Relaxed structures: SnGe3Si8

Biaxial strain was applied to SnGe3Si8 in the (0001) plane. Positive strain is tensile. Indices refer to the conventional cell of the ordered crystal (P3m1). The atoms and the rest of the lattice relaxed, so that the only stress is the imposed one.

SnGe3Si8 (P3m1), -2.4% biaxial strain in the (0001) plane, relaxed in PBEsol (GPAW):
{"group": "P3m1", "cell": {"a": 3.836, "c": 19.74}, "sites": [["Ge", "1a", 0, 0, 0.1471], ["Ge", "1b", "1/3", "2/3", 0.312], ["Ge", "1b", "1/3", "2/3", 0.5172], ["Si", "1a", 0, 0, 0.0247], ["Si", "1a", 0, 0, 0.355], ["Si", "1a", 0, 0, 0.4742], ["Si", "1a", 0, 0, 0.679], ["Si", "1b", "1/3", "2/3", 0.1899], ["Si", "1b", "1/3", "2/3", 0.6396], ["Si", "1b", "1/3", "2/3", 0.8665], ["Si", "1b", "1/3", "2/3", 0.985], ["Sn", "1a", 0, 0, 0.8097]]}

SnGe3Si8 (P3m1), -1.2% biaxial strain in the (0001) plane, relaxed in PBEsol (GPAW):
{"group": "P3m1", "cell": {"a": 3.883, "c": 19.64}, "sites": [["Ge", "1a", 0, 0, 0.1474], ["Ge", "1b", "1/3", "2/3", 0.3125], ["Ge", "1b", "1/3", "2/3", 0.5168], ["Si", "1a", 0, 0, 0.0242], ["Si", "1a", 0, 0, 0.3547], ["Si", "1a", 0, 0, 0.4747], ["Si", "1a", 0, 0, 0.6787], ["Si", "1b", "1/3", "2/3", 0.1895], ["Si", "1b", "1/3", "2/3", 0.6401], ["Si", "1b", "1/3", "2/3", 0.8659], ["Si", "1b", "1/3", "2/3", 0.9853], ["Sn", "1a", 0, 0, 0.8103]]}

SnGe3Si8 (P3m1), +1.2% biaxial strain in the (0001) plane, relaxed in PBEsol (GPAW):
{"group": "P3m1", "cell": {"a": 3.977, "c": 19.447}, "sites": [["Ge", "1a", 0, 0, 0.1482], ["Ge", "1b", "1/3", "2/3", 0.3132], ["Ge", "1b", "1/3", "2/3", 0.5162], ["Si", "1a", 0, 0, 0.0234], ["Si", "1a", 0, 0, 0.3538], ["Si", "1a", 0, 0, 0.4755], ["Si", "1a", 0, 0, 0.6782], ["Si", "1b", "1/3", "2/3", 0.1887], ["Si", "1b", "1/3", "2/3", 0.641], ["Si", "1b", "1/3", "2/3", 0.8645], ["Si", "1b", "1/3", "2/3", 0.9857], ["Sn", "1a", 0, 0, 0.8116]]}

SnGe3Si8 (P3m1), +2.4% biaxial strain in the (0001) plane, relaxed in PBEsol (GPAW):
{"group": "P3m1", "cell": {"a": 4.024, "c": 19.376}, "sites": [["Ge", "1a", 0, 0, 0.1484], ["Ge", "1b", "1/3", "2/3", 0.3135], ["Ge", "1b", "1/3", "2/3", 0.5159], ["Si", "1a", 0, 0, 0.023], ["Si", "1a", 0, 0, 0.3536], ["Si", "1a", 0, 0, 0.4758], ["Si", "1a", 0, 0, 0.6781], ["Si", "1b", "1/3", "2/3", 0.1883], ["Si", "1b", "1/3", "2/3", 0.6415], ["Si", "1b", "1/3", "2/3", 0.8639], ["Si", "1b", "1/3", "2/3", 0.9858], ["Sn", "1a", 0, 0, 0.8123]]}

SnGe3Si8 (P3m1), +2.4% biaxial strain in the (0001) plane, other dimensions held, relaxed in PBEsol (GPAW):
{"group": "P3m1", "cell": {"a": 4.024, "c": 19.535}, "sites": [["Ge", "1a", 0, 0, 0.1482], ["Ge", "1b", "1/3", "2/3", 0.3133], ["Ge", "1b", "1/3", "2/3", 0.5161], ["Si", "1a", 0, 0, 0.0231], ["Si", "1a", 0, 0, 0.3537], ["Si", "1a", 0, 0, 0.4756], ["Si", "1a", 0, 0, 0.6784], ["Si", "1b", "1/3", "2/3", 0.1885], ["Si", "1b", "1/3", "2/3", 0.6413], ["Si", "1b", "1/3", "2/3", 0.8641], ["Si", "1b", "1/3", "2/3", 0.9855], ["Sn", "1a", 0, 0, 0.8122]]}
